Computed properties of ZnPtSn (F-43m)

This crystal was derived from MgPtSn (F-43m) by replacing Mg by Zn.

How was it computed?
The geometry is from r2SCAN (our DFT code, 500 eV cutoff) under symmetry constraints. Single-point runs followed with RPA@r2SCAN (VASP). Values from the hybrid HSE06 (our DFT code) and PBEsol (our DFT code) follow a separate relaxation.

Computing times, on virtual CPUs of a shared AMD EPYC server
Method | k-points | One run
r2SCAN (our DFT code) | 11×11×11 | 30 s on 1 CPU
r2SCAN (VASP) | 11×11×11 | not given
PBEsol (our DFT code) | 11×11×11 | 17 s on 1 CPU
r2SCAN+rVV10 (VASP) | 11×11×11 | not given
SCAN+rVV10 (VASP) | 11×11×11 | not given
HSE06 (our DFT code) | 9×9×9 | 60 s on 4 CPUs
RPA@r2SCAN (VASP) | n/a | not given
One run is the wall time to compute the 3-atom cell from scratch, at fixed geometry with those k-points, plus any analysis of its bands, orbitals and charges, which differs between methods. The RPA's time for a cell covers about twenty starts of its program, on the primitive cell and several k-meshes, which count as one run.

The RPA's numerical error is about 5 meV per atom in a crystal with a clear gap and 15 in one without, or at times three times that, so it doesn't resolve smaller differences. HSE06 tends to make a metal's bands too wide and its moments too large, so a GGA is often nearer to measurement. The density of states is a broadened average over interpolated bands, and can be 20% or more from the value at the Fermi level itself.

Where are the atoms?
The crystal is cubic (F-43m). Its primitive cell in extended XYZ format, in Å:
3
Lattice="0 3.0834 3.0834 3.0834 0 3.0834 3.0834 3.0834 0" pbc="T T T"
Zn 0 0 0
Sn 3.083 3.083 3.083
Pt 4.625 4.625 4.625

What does the calculation predict?
Property | Method and value
Formation energy (eV/atom) | r2SCAN gives −0.491, HSE06 gives −0.565, PBEsol gives −0.451, RPA@r2SCAN gives −0.498
Volume per atom (Å³) | r2SCAN gives 19.54, HSE06 gives 19.61, PBEsol gives 19.31
Bulk modulus (GPa) | r2SCAN gives 121, HSE06 gives 118, PBEsol gives 121
Density of states at E_F (states/eV per atom) | r2SCAN gives 0.36, HSE06 gives 0.33, PBEsol gives 0.38
Shear modulus (GPa) | r2SCAN gives 25, HSE06 gives 26, PBEsol gives 24
Debye temperature from elasticity (K) | r2SCAN gives 190, HSE06 gives 195, PBEsol gives 186
Highest phonon at Γ (cm⁻¹) | HSE06 gives 161, PBEsol gives 164

It has no band gap in r2SCAN. It has none in HSE06 either. The machine-learned potential MACE-MPA-0 disagrees on the bulk modulus, giving 85 GPa.

What is known of its stability?
At 0 K, PBEsol finds no imaginary vibration at the zone centre.